Relaxed structures: CaLaCuSe2Te

In CaLaCuSe2Te, one Cu atom in 6 was replaced by Mg, Zn or Pb. All runs used one cell of 36 atoms, in which the atoms and the lattice relaxed.

CaLaCuSe2Te (Cmcm), relaxed in vdW-DF3-opt1 (Quantum ESPRESSO):
{"group": "Cmcm", "cell": {"a": 4.122, "b": 13.461, "c": 11.573}, "sites": [["Ca", "4c", 0, 0.22, 0.25], ["Cu", "4c", 0, 0.4743, 0.75], ["La", "4a", 0, 0, 0], ["Se", "8f", 0, 0.3591, 0.5865], ["Te", "4c", 0, 0.0985, 0.75]]}

CaLaCuSe2Te (Cmcm), relaxed in r2SCAN+rVV10 (our DFT code):
{"group": "Cmcm", "cell": {"a": 4.147, "b": 13.53, "c": 11.69}, "sites": [["Ca", "4c", 0, 0.2209, 0.25], ["Cu", "4c", 0, 0.4759, 0.75], ["La", "4a", 0, 0, 0], ["Se", "8f", 0, 0.361, 0.5883], ["Te", "4c", 0, 0.0971, 0.75]]}

CaLaCuSe2Te (Cmcm), relaxed in HSE06 (our DFT code):
{"group": "Cmcm", "cell": {"a": 4.173, "b": 13.731, "c": 11.744}, "sites": [["Ca", "4c", 0, 0.2185, 0.25], ["Cu", "4c", 0, 0.4807, 0.75], ["La", "4a", 0, 0, 0], ["Se", "8f", 0, 0.3648, 0.5889], ["Te", "4c", 0, 0.1006, 0.75]]}

Mg substituting for Cu in CaLaCuSe2Te (Cmcm), 1 in 6, relaxed in r2SCAN (our DFT code):
{"group": "Amm2", "cell": {"a": 11.833, "b": 12.5, "c": 13.811}, "sites": [["Ca", "2a", 0, 0, 0.5471], ["Ca", "2b", 0.5, 0, 0.1175], ["Ca", "4d", 0, 0.1684, 0.0521], ["Ca", "4e", 0.5, 0.1654, 0.6163], ["Cu", "2b", 0.5, 0, 0.8142], ["Cu", "4d", 0, 0.1642, 0.3565], ["Cu", "4e", 0.5, 0.1669, 0.3129], ["La", "4c", 0.2502, 0, 0.3341], ["La", "8f", 0.2569, 0.1709, 0.8335], ["Mg", "2a", 0, 0, 0.8457], ["Se", "4c", 0.1601, 0, 0.9677], ["Se", "4c", 0.3415, 0, 0.6998], ["Se", "8f", 0.1592, 0.167, 0.4695], ["Se", "8f", 0.3422, 0.1659, 0.1974], ["Te", "2a", 0, 0, 0.2355], ["Te", "2b", 0.5, 0, 0.4318], ["Te", "4d", 0, 0.1746, 0.7308], ["Te", "4e", 0.5, 0.1671, 0.9333]]}

Mg substituting for Cu in CaLaCuSe2Te (Cmcm), 1 in 6, relaxed in PBEsol (our DFT code):
{"group": "Amm2", "cell": {"a": 11.614, "b": 12.349, "c": 13.616}, "sites": [["Ca", "2a", 0, 0, 0.5483], ["Ca", "2b", 0.5, 0, 0.117], ["Ca", "4d", 0, 0.1676, 0.0511], ["Ca", "4e", 0.5, 0.1655, 0.6163], ["Cu", "2b", 0.5, 0, 0.8137], ["Cu", "4d", 0, 0.164, 0.358], ["Cu", "4e", 0.5, 0.167, 0.3121], ["La", "4c", 0.2502, 0, 0.3342], ["La", "8f", 0.2564, 0.171, 0.8332], ["Mg", "2a", 0, 0, 0.8452], ["Se", "4c", 0.1625, 0, 0.9699], ["Se", "4c", 0.3401, 0, 0.6982], ["Se", "8f", 0.1608, 0.1668, 0.4718], ["Se", "8f", 0.3409, 0.1657, 0.1955], ["Te", "2a", 0, 0, 0.2357], ["Te", "2b", 0.5, 0, 0.4319], ["Te", "4d", 0, 0.1769, 0.73], ["Te", "4e", 0.5, 0.1673, 0.9334]]}

Mg substituting for Cu in CaLaCuSe2Te (Cmcm), 1 in 6, relaxed in vdW-DF3-opt1 (Quantum ESPRESSO):
{"group": "Amm2", "cell": {"a": 11.611, "b": 12.367, "c": 13.619}, "sites": [["Ca", "2a", 0, 0, 0.5497], ["Ca", "2b", 0.5, 0, 0.1163], ["Ca", "4d", 0, 0.1679, 0.0522], ["Ca", "4e", 0.5, 0.1655, 0.6154], ["Cu", "2b", 0.5, 0, 0.8107], ["Cu", "4d", 0, 0.1639, 0.3609], ["Cu", "4e", 0.5, 0.1671, 0.3092], ["La", "4c", 0.2501, 0, 0.3343], ["La", "8f", 0.2563, 0.1711, 0.833], ["Mg", "2a", 0, 0, 0.8475], ["Se", "4c", 0.1633, 0, 0.9715], ["Se", "4c", 0.3381, 0, 0.6955], ["Se", "8f", 0.1627, 0.1668, 0.4743], ["Se", "8f", 0.3388, 0.1657, 0.193], ["Te", "2a", 0, 0, 0.2351], ["Te", "2b", 0.5, 0, 0.4323], ["Te", "4d", 0, 0.1757, 0.7307], ["Te", "4e", 0.5, 0.1671, 0.9339]]}

Mg substituting for Cu in CaLaCuSe2Te (Cmcm), 1 in 6, relaxed in r2SCAN+rVV10 (our DFT code):
{"group": "Amm2", "cell": {"a": 11.738, "b": 12.443, "c": 13.68}, "sites": [["Ca", "2a", 0, 0, 0.5494], ["Ca", "2b", 0.5, 0, 0.1155], ["Ca", "4d", 0, 0.1681, 0.0537], ["Ca", "4e", 0.5, 0.1655, 0.6145], ["Cu", "2b", 0.5, 0, 0.8121], ["Cu", "4d", 0, 0.1642, 0.3588], ["Cu", "4e", 0.5, 0.1669, 0.3107], ["La", "4c", 0.2502, 0, 0.3342], ["La", "8f", 0.2565, 0.171, 0.8331], ["Mg", "2a", 0, 0, 0.8482], ["Se", "4c", 0.1618, 0, 0.9703], ["Se", "4c", 0.3399, 0, 0.6973], ["Se", "8f", 0.1607, 0.1669, 0.4721], ["Se", "8f", 0.3406, 0.1658, 0.1948], ["Te", "2a", 0, 0, 0.2364], ["Te", "2b", 0.5, 0, 0.4309], ["Te", "4d", 0, 0.1747, 0.7319], ["Te", "4e", 0.5, 0.1672, 0.9323]]}

Mg substituting for Cu in CaLaCuSe2Te (Cmcm), 1 in 6, relaxed in HSE06 (our DFT code):
{"group": "Amm2", "cell": {"a": 11.802, "b": 12.513, "c": 13.88}, "sites": [["Ca", "2a", 0, 0, 0.5459], ["Ca", "2b", 0.5, 0, 0.1192], ["Ca", "4d", 0, 0.1686, 0.0504], ["Ca", "4e", 0.5, 0.1653, 0.6174], ["Cu", "2b", 0.5, 0, 0.8168], ["Cu", "4d", 0, 0.1642, 0.3534], ["Cu", "4e", 0.5, 0.1668, 0.3156], ["La", "4c", 0.25, 0, 0.3342], ["La", "8f", 0.257, 0.1708, 0.8336], ["Mg", "2a", 0, 0, 0.8436], ["Se", "4c", 0.1599, 0, 0.9658], ["Se", "4c", 0.3407, 0, 0.7011], ["Se", "8f", 0.1597, 0.1669, 0.4681], ["Se", "8f", 0.3414, 0.166, 0.1988], ["Te", "2a", 0, 0, 0.2323], ["Te", "2b", 0.5, 0, 0.4344], ["Te", "4d", 0, 0.1736, 0.7288], ["Te", "4e", 0.5, 0.167, 0.936]]}

Zn substituting for Cu in CaLaCuSe2Te (Cmcm), 1 in 6, relaxed in r2SCAN (our DFT code):
{"group": "Amm2", "cell": {"a": 11.811, "b": 12.458, "c": 13.774}, "sites": [["Ca", "2a", 0, 0, 0.5474], ["Ca", "2b", 0.5, 0, 0.1173], ["Ca", "4d", 0, 0.169, 0.0522], ["Ca", "4e", 0.5, 0.1658, 0.6155], ["Cu", "2b", 0.5, 0, 0.8127], ["Cu", "4d", 0, 0.1655, 0.3559], ["Cu", "4e", 0.5, 0.1671, 0.312], ["La", "4c", 0.2504, 0, 0.3342], ["La", "8f", 0.2552, 0.1696, 0.833], ["Se", "4c", 0.1573, 0, 0.9678], ["Se", "4c", 0.3411, 0, 0.6982], ["Se", "8f", 0.1591, 0.1672, 0.4701], ["Se", "8f", 0.3414, 0.1661, 0.1966], ["Te", "2a", 0, 0, 0.2351], ["Te", "2b", 0.5, 0, 0.4313], ["Te", "4d", 0, 0.1685, 0.7352], ["Te", "4e", 0.5, 0.1668, 0.9325], ["Zn", "2a", 0, 0, 0.8505]]}

Zn substituting for Cu in CaLaCuSe2Te (Cmcm), 1 in 6, relaxed in PBEsol (our DFT code):
{"group": "Amm2", "cell": {"a": 11.6, "b": 12.305, "c": 13.568}, "sites": [["Ca", "2a", 0, 0, 0.548], ["Ca", "2b", 0.5, 0, 0.117], ["Ca", "4d", 0, 0.1686, 0.0521], ["Ca", "4e", 0.5, 0.1658, 0.6154], ["Cu", "2b", 0.5, 0, 0.8118], ["Cu", "4d", 0, 0.1655, 0.357], ["Cu", "4e", 0.5, 0.1673, 0.3111], ["La", "4c", 0.2504, 0, 0.3341], ["La", "8f", 0.2548, 0.1695, 0.8329], ["Se", "4c", 0.1594, 0, 0.9702], ["Se", "4c", 0.3396, 0, 0.6963], ["Se", "8f", 0.1606, 0.1672, 0.4722], ["Se", "8f", 0.34, 0.1661, 0.1946], ["Te", "2a", 0, 0, 0.2353], ["Te", "2b", 0.5, 0, 0.4312], ["Te", "4d", 0, 0.1694, 0.7348], ["Te", "4e", 0.5, 0.1667, 0.9325], ["Zn", "2a", 0, 0, 0.8513]]}

Zn substituting for Cu in CaLaCuSe2Te (Cmcm), 1 in 6, relaxed in vdW-DF3-opt1 (Quantum ESPRESSO):
{"group": "Amm2", "cell": {"a": 11.594, "b": 12.323, "c": 13.575}, "sites": [["Ca", "2a", 0, 0, 0.5492], ["Ca", "2b", 0.5, 0, 0.1164], ["Ca", "4d", 0, 0.1686, 0.0529], ["Ca", "4e", 0.5, 0.1658, 0.6146], ["Cu", "2b", 0.5, 0, 0.8088], ["Cu", "4d", 0, 0.1654, 0.3598], ["Cu", "4e", 0.5, 0.1674, 0.3083], ["La", "4c", 0.2503, 0, 0.3342], ["La", "8f", 0.2547, 0.1696, 0.8327], ["Se", "4c", 0.161, 0, 0.9724], ["Se", "4c", 0.3375, 0, 0.6937], ["Se", "8f", 0.1625, 0.1672, 0.4746], ["Se", "8f", 0.3379, 0.166, 0.1922], ["Te", "2a", 0, 0, 0.2347], ["Te", "2b", 0.5, 0, 0.4316], ["Te", "4d", 0, 0.1688, 0.7347], ["Te", "4e", 0.5, 0.1666, 0.9331], ["Zn", "2a", 0, 0, 0.8538]]}

Zn substituting for Cu in CaLaCuSe2Te (Cmcm), 1 in 6, relaxed in r2SCAN+rVV10 (our DFT code):
{"group": "Amm2", "cell": {"a": 11.72, "b": 12.4, "c": 13.636}, "sites": [["Ca", "2a", 0, 0, 0.5494], ["Ca", "2b", 0.5, 0, 0.1156], ["Ca", "4d", 0, 0.1688, 0.054], ["Ca", "4e", 0.5, 0.1658, 0.6138], ["Cu", "2b", 0.5, 0, 0.8104], ["Cu", "4d", 0, 0.1656, 0.3581], ["Cu", "4e", 0.5, 0.1672, 0.3097], ["La", "4c", 0.2503, 0, 0.3342], ["La", "8f", 0.2549, 0.1695, 0.8328], ["Se", "4c", 0.159, 0, 0.9706], ["Se", "4c", 0.3395, 0, 0.6956], ["Se", "8f", 0.1606, 0.1673, 0.4727], ["Se", "8f", 0.3398, 0.1661, 0.194], ["Te", "2a", 0, 0, 0.2361], ["Te", "2b", 0.5, 0, 0.4302], ["Te", "4d", 0, 0.1684, 0.7361], ["Te", "4e", 0.5, 0.1667, 0.9315], ["Zn", "2a", 0, 0, 0.8531]]}

Zn substituting for Cu in CaLaCuSe2Te (Cmcm), 1 in 6, relaxed in HSE06 (our DFT code):
{"group": "Amm2", "cell": {"a": 11.781, "b": 12.476, "c": 13.849}, "sites": [["Ca", "2a", 0, 0, 0.546], ["Ca", "2b", 0.5, 0, 0.119], ["Ca", "4d", 0, 0.1691, 0.0506], ["Ca", "4e", 0.5, 0.1657, 0.6167], ["Cu", "2b", 0.5, 0, 0.8154], ["Cu", "4d", 0, 0.1654, 0.3528], ["Cu", "4e", 0.5, 0.1671, 0.3148], ["La", "4c", 0.2502, 0, 0.3343], ["La", "8f", 0.2554, 0.1696, 0.8332], ["Se", "4c", 0.1574, 0, 0.9659], ["Se", "4c", 0.3403, 0, 0.6996], ["Se", "8f", 0.1596, 0.1672, 0.4686], ["Se", "8f", 0.3407, 0.1661, 0.1982], ["Te", "2a", 0, 0, 0.2321], ["Te", "2b", 0.5, 0, 0.4339], ["Te", "4d", 0, 0.1679, 0.7328], ["Te", "4e", 0.5, 0.1666, 0.9353], ["Zn", "2a", 0, 0, 0.8479]]}

Pb substituting for Cu in CaLaCuSe2Te (Cmcm), 1 in 6, relaxed in r2SCAN (our DFT code):
{"group": "Amm2", "cell": {"a": 11.649, "b": 12.546, "c": 14.152}, "sites": [["Ca", "2a", 0, 0, 0.5427], ["Ca", "2b", 0.5, 0, 0.1147], ["Ca", "4d", 0, 0.1561, 0.0431], ["Ca", "4e", 0.5, 0.1672, 0.616], ["Cu", "2b", 0.5, 0, 0.8162], ["Cu", "4d", 0, 0.1645, 0.3567], ["Cu", "4e", 0.5, 0.1669, 0.3179], ["La", "4c", 0.2514, 0, 0.3333], ["La", "8f", 0.2516, 0.1658, 0.8347], ["Pb", "2a", 0, 0, 0.8198], ["Se", "4c", 0.1821, 0, 0.9875], ["Se", "4c", 0.3415, 0, 0.7022], ["Se", "8f", 0.1614, 0.1678, 0.4664], ["Se", "8f", 0.3423, 0.1682, 0.2037], ["Te", "2a", 0, 0, 0.2393], ["Te", "2b", 0.5, 0, 0.4358], ["Te", "4d", 0, 0.1996, 0.7149], ["Te", "4e", 0.5, 0.1659, 0.9346]]}

Pb substituting for Cu in CaLaCuSe2Te (Cmcm), 1 in 6, relaxed in PBEsol (our DFT code):
{"group": "Amm2", "cell": {"a": 11.42, "b": 12.383, "c": 13.947}, "sites": [["Ca", "2a", 0, 0, 0.5457], ["Ca", "2b", 0.5, 0, 0.1143], ["Ca", "4d", 0, 0.156, 0.041], ["Ca", "4e", 0.5, 0.1673, 0.6155], ["Cu", "2b", 0.5, 0, 0.8149], ["Cu", "4d", 0, 0.1638, 0.3591], ["Cu", "4e", 0.5, 0.1671, 0.3172], ["La", "4c", 0.2514, 0, 0.334], ["La", "8f", 0.2512, 0.1662, 0.834], ["Pb", "2a", 0, 0, 0.8208], ["Se", "4c", 0.1855, 0, 0.9885], ["Se", "4c", 0.34, 0, 0.6998], ["Se", "8f", 0.1633, 0.1677, 0.4694], ["Se", "8f", 0.3409, 0.1677, 0.2016], ["Te", "2a", 0, 0, 0.2388], ["Te", "2b", 0.5, 0, 0.436], ["Te", "4d", 0, 0.2022, 0.7152], ["Te", "4e", 0.5, 0.1655, 0.9344]]}

Pb substituting for Cu in CaLaCuSe2Te (Cmcm), 1 in 6, relaxed in vdW-DF3-opt1 (Quantum ESPRESSO):
{"group": "Amm2", "cell": {"a": 11.424, "b": 12.4, "c": 13.944}, "sites": [["Ca", "2a", 0, 0, 0.5476], ["Ca", "2b", 0.5, 0, 0.1137], ["Ca", "4d", 0, 0.1557, 0.0414], ["Ca", "4e", 0.5, 0.1674, 0.6146], ["Cu", "2b", 0.5, 0, 0.8121], ["Cu", "4d", 0, 0.164, 0.3618], ["Cu", "4e", 0.5, 0.167, 0.3146], ["La", "4c", 0.2514, 0, 0.3341], ["La", "8f", 0.2512, 0.1661, 0.8339], ["Pb", "2a", 0, 0, 0.8218], ["Se", "4c", 0.1869, 0, 0.9903], ["Se", "4c", 0.3381, 0, 0.6973], ["Se", "8f", 0.1651, 0.1677, 0.4718], ["Se", "8f", 0.3391, 0.1677, 0.1994], ["Te", "2a", 0, 0, 0.2381], ["Te", "2b", 0.5, 0, 0.4369], ["Te", "4d", 0, 0.2017, 0.7152], ["Te", "4e", 0.5, 0.1655, 0.9351]]}

Pb substituting for Cu in CaLaCuSe2Te (Cmcm), 1 in 6, relaxed in r2SCAN+rVV10 (our DFT code):
{"group": "Amm2", "cell": {"a": 11.55, "b": 12.483, "c": 14.017}, "sites": [["Ca", "2a", 0, 0, 0.546], ["Ca", "2b", 0.5, 0, 0.113], ["Ca", "4d", 0, 0.1558, 0.0439], ["Ca", "4e", 0.5, 0.1674, 0.6141], ["Cu", "2b", 0.5, 0, 0.8138], ["Cu", "4d", 0, 0.1645, 0.359], ["Cu", "4e", 0.5, 0.167, 0.3161], ["La", "4c", 0.2514, 0, 0.3335], ["La", "8f", 0.2511, 0.1658, 0.8343], ["Pb", "2a", 0, 0, 0.8225], ["Se", "4c", 0.1849, 0, 0.9901], ["Se", "4c", 0.3399, 0, 0.6993], ["Se", "8f", 0.1629, 0.1678, 0.4691], ["Se", "8f", 0.3409, 0.1681, 0.2013], ["Te", "2a", 0, 0, 0.2397], ["Te", "2b", 0.5, 0, 0.4352], ["Te", "4d", 0, 0.1997, 0.7159], ["Te", "4e", 0.5, 0.1657, 0.9337]]}
